Relaxed structures: BaOsBiO6

One point defect at a time was put into BaOsBiO6: O vacancy; Bi interstitial; Cu interstitial. The perfect cell has 27 atoms. Its lattice was held, and the atoms relaxed.

BaOsBiO6 (P312), spin-polarized, relaxed in r2SCAN:
{"group": "P312", "cell": {"a": 5.61, "c": 5.551}, "sites": [["Ba", "1a", 0, 0, 0], ["Bi", "1d", "1/3", "2/3", 0.5], ["O", "6l", 0.3955, 0.0475, 0.695], ["Os", "1f", "2/3", "1/3", 0.5]]}

BaOsBiO6 (P312), spin-polarized, relaxed in PBEsol:
{"group": "P312", "cell": {"a": 5.611, "c": 5.472}, "sites": [["Ba", "1a", 0, 0, 0], ["Bi", "1d", "1/3", "2/3", 0.5], ["O", "6l", 0.3951, 0.0482, 0.6975], ["Os", "1f", "2/3", "1/3", 0.5]]}

A neutral O vacancy in BaOsBiO6 (P312), 27-atom cell, spin-polarized, relaxed in r2SCAN:
26
Lattice="5.6105 0 5.5509 -2.8052 4.8588 5.5509 -2.8052 -4.8588 5.5509" pbc="T T T"
Ba 0.043 -0.004 0.181
O -0.633 -1.703 3.761
O -1.171 1.457 3.751
Ba -0.128 0.274 5.745
O -1.617 -2.771 7.022
O 3.3 0.159 7.136
O 0.943 -1.746 7.192
O -2.243 0.132 7.231
O -1.726 2.821 7.273
O 1.095 1.998 7.357
Os 0.081 -3.097 7.98
Os -2.788 1.62 8.281
Bi -2.861 -1.685 8.407
Os 2.776 1.615 8.361
Bi 2.957 -1.527 8.456
Bi 0.007 3.177 8.713
O 1.643 -3.423 9.011
O -3.585 0.478 9.441
O -1.152 1.444 9.387
O -0.853 -2.749 9.479
O 1.988 0.225 9.456
O 2.116 2.976 9.543
Ba 0.047 -0.039 11.269
O -2.611 0.191 12.651
O 1.337 1.868 12.715
O 0.952 -1.928 12.812

A neutral O vacancy in BaOsBiO6 (P312), 27-atom cell, spin-polarized, relaxed in PBEsol:
26
Lattice="5.6108 0 5.4721 -2.8054 4.8591 5.4721 -2.8054 -4.8591 5.4721" pbc="T T T"
Ba 0.058 -0.026 0.171
O -1.192 1.491 3.745
O -0.582 -1.736 3.787
Ba -0.155 0.241 5.682
O -1.578 -2.735 6.846
O 0.97 -1.752 7.094
O -2.263 0.163 7.102
O 3.315 0.158 7.093
O -1.719 2.84 7.143
O 1.129 1.95 7.222
Os 0.065 -3.115 7.835
Os -2.774 1.627 8.216
Bi -2.857 -1.655 8.271
Os 2.786 1.616 8.258
Bi 2.95 -1.574 8.396
Bi -0.01 3.173 8.509
O 1.619 -3.493 8.859
O -0.883 -2.781 9.317
O -3.661 0.393 9.276
O -1.165 1.439 9.296
O 1.961 0.296 9.351
O 2.157 3.013 9.357
Ba 0.127 0.081 11.208
O -2.65 0.169 12.421
O 1.314 1.952 12.548
O 0.956 -1.969 12.589

A neutral Bi interstitial in BaOsBiO6 (P312), 27-atom cell, spin-polarized, relaxed in r2SCAN:
{"group": "R32", "cell": {"a": 9.718, "c": 16.653}, "sites": [["Ba", "9e", 0, 0.637, 0.5], ["Bi", "3a", 0, 0, 0], ["Bi", "3b", 0, 0, 0.5], ["Bi", "6c", 0, 0, 0.3069], ["O", "18f", 0.077, 0.2317, 0.9331], ["O", "18f", 0.078, 0.2064, 0.6042], ["O", "18f", 0.0875, 0.5166, 0.9276], ["Os", "9d", 0, 0.339, 0]]}

A neutral Bi interstitial in BaOsBiO6 (P312), 27-atom cell, spin-polarized, relaxed in PBEsol (doubtful):
{"group": "R32", "cell": {"a": 9.718, "c": 16.416}, "sites": [["Ba", "9e", 0, 0.6384, 0.5], ["Bi", "3a", 0, 0, 0], ["Bi", "3b", 0, 0, 0.5], ["Bi", "6c", 0, 0, 0.303], ["O", "18f", 0.073, 0.2301, 0.931], ["O", "18f", 0.0794, 0.5109, 0.9258], ["O", "18f", 0.0812, 0.2063, 0.6082], ["Os", "9d", 0, 0.3396, 0]]}

A neutral Cu interstitial in BaOsBiO6 (P312), 27-atom cell, spin-polarized, relaxed in r2SCAN:
{"group": "R32", "cell": {"a": 9.718, "c": 16.653}, "sites": [["Ba", "9e", 0, 0.6601, 0.5], ["Bi", "3a", 0, 0, 0], ["Bi", "6c", 0, 0, 0.3236], ["Cu", "3b", 0, 0, 0.5], ["O", "18f", 0.0804, 0.2145, 0.6015], ["O", "18f", 0.0848, 0.2354, 0.9354], ["O", "18f", 0.0884, 0.2424, 0.2645], ["Os", "9d", 0, 0.3377, 0]]}

A neutral Cu interstitial in BaOsBiO6 (P312), 27-atom cell, spin-polarized, relaxed in PBEsol:
{"group": "R32", "cell": {"a": 9.718, "c": 16.416}, "sites": [["Ba", "9e", 0, 0.6615, 0.5], ["Bi", "3a", 0, 0, 0], ["Bi", "6c", 0, 0, 0.3231], ["Cu", "3b", 0, 0, 0.5], ["O", "18f", 0.0808, 0.2172, 0.6006], ["O", "18f", 0.0862, 0.2366, 0.9348], ["O", "18f", 0.0894, 0.2419, 0.2639], ["Os", "9d", 0, 0.3376, 0]]}
